Relaxed structures: PtAl

Films of PtAl with (110) faces were cut to different thicknesses. Each has the bulk's composition, and bare surfaces. The in-plane lattice was held at the bulk's, and all atoms relaxed.

The (110) surface of PtAl (P4/mmm), 4.5 Å film, relaxed in PBEsol (VASP):
4
Lattice="2.8139 0 0 0 4.5147 0 0 0 15.2582" pbc="T T F"
Al 0 2.257 6.533
Pt 1.407 0 6.552
Al 0 0 8.725
Pt 1.407 2.257 8.707

The (110) surface of PtAl (P4/mmm), 9.0 Å film, relaxed in PBEsol (VASP):
8
Lattice="2.8139 0 0 0 4.5147 0 0 0 19.7747" pbc="T T F"
Pt 1.407 0 6.515
Al 0 2.257 6.513
Al 0 0 8.622
Pt 1.407 2.257 8.923
Pt 1.407 0 10.852
Al 0 2.257 11.153
Al 0 0 13.261
Pt 1.407 2.257 13.26

The (110) surface of PtAl (P4/mmm), 13.5 Å film, relaxed in PBEsol (VASP):
12
Lattice="2.8139 0 0 0 4.5147 0 0 0 24.2911" pbc="T T F"
Pt 1.407 0 6.505
Al 0 2.257 6.502
Al 0 0 8.614
Pt 1.407 2.257 8.921
Pt 1.407 0 10.887
Al 0 2.257 11.14
Al 0 0 13.151
Pt 1.407 2.257 13.405
Pt 1.407 0 15.37
Al 0 2.257 15.677
Al 0 0 17.789
Pt 1.407 2.257 17.786

The (110) surface of PtAl (P4/mmm), 18.1 Å film, relaxed in PBEsol (VASP):
16
Lattice="2.8139 0 0 0 4.5147 0 0 0 28.8076" pbc="T T F"
Pt 1.407 0 6.504
Al 0 2.257 6.496
Al 0 0 8.609
Pt 1.407 2.257 8.908
Pt 1.407 0 10.876
Al 0 2.257 11.131
Al 0 0 13.145
Pt 1.407 2.257 13.401
Pt 1.407 0 15.407
Al 0 2.257 15.662
Al 0 0 17.676
Pt 1.407 2.257 17.932
Pt 1.407 0 19.899
Al 0 2.257 20.199
Al 0 0 22.311
Pt 1.407 2.257 22.304
